Relaxed structures: MgCdZn2S4

One point defect at a time was put into MgCdZn2S4: S vacancy (next to 1 Cd and 3 Zn); Zn-on-Cd antisite. The perfect cell has 32 atoms. Its lattice was held, and the atoms relaxed.

A neutral S vacancy (next to 1 Cd and 3 Zn) in MgCdZn2S4 (P3m1), 32-atom cell, relaxed in PBE (VASP):
31
Lattice="3.9717 0 6.8791 3.9717 0 -6.8791 0 13.0751 0" pbc="T T T"
Cd 4.081 0.023 -4.652
S 4.009 4.225 -4.589
S 3.933 10.487 -4.584
Zn 3.938 6.584 -4.526
S 3.981 0.893 -2.303
Mg 3.97 3.341 -2.297
S 3.917 7.487 -2.266
Zn 3.682 9.981 -2.13
Cd 2.243 12.16 -1.3
Cd 6.065 0.023 -1.215
S 5.974 4.225 -1.185
S 1.997 4.261 -1.158
Zn 2.004 6.607 -1.162
Zn 5.885 6.584 -1.154
S 5.933 10.487 -1.121
S 2.052 0.801 0.852
S 5.997 0.982 1.119
Mg 1.991 3.279 1.091
Mg 5.973 3.428 1.133
Zn 5.987 9.659 1.125
S 1.962 7.33 1.165
S 5.93 7.301 1.157
Zn 1.954 9.612 1.534
Cd 3.947 0.081 2.303
S 3.95 4.169 2.301
Zn 3.951 6.524 2.3
S 3.983 10.487 2.282
Zn 3.616 9.612 4.413
Mg 4.018 3.279 4.602
S 3.94 7.33 4.59
S 4.255 0.801 4.669

A neutral Zn-on-Cd antisite in MgCdZn2S4 (P3m1), 32-atom cell, relaxed in PBE (VASP):
{"group": "P3m1", "cell": {"a": 7.943, "c": 13.075}, "sites": [["Cd", "3d", 0.5002, 0.0004, 0.9921], ["Mg", "1c", "2/3", "1/3", 0.2611], ["Mg", "3d", 0.1654, 0.3308, 0.2548], ["S", "1a", 0, 0, 0.3218], ["S", "1a", 0, 0, 0.8085], ["S", "1c", "2/3", "1/3", 0.073], ["S", "1c", "2/3", "1/3", 0.5572], ["S", "3d", 0.0031, 0.5015, 0.3207], ["S", "3d", 0.1578, 0.3157, 0.0646], ["S", "3d", 0.1661, 0.3321, 0.5606], ["S", "3d", 0.5004, 0.0007, 0.7961], ["Zn", "1a", 0, 0, 0.5024], ["Zn", "1a", 0, 0, 0.9939], ["Zn", "1c", "2/3", "1/3", 0.7387], ["Zn", "3d", 0.0018, 0.5009, 0.5022], ["Zn", "3d", 0.165, 0.3301, 0.7427]]}
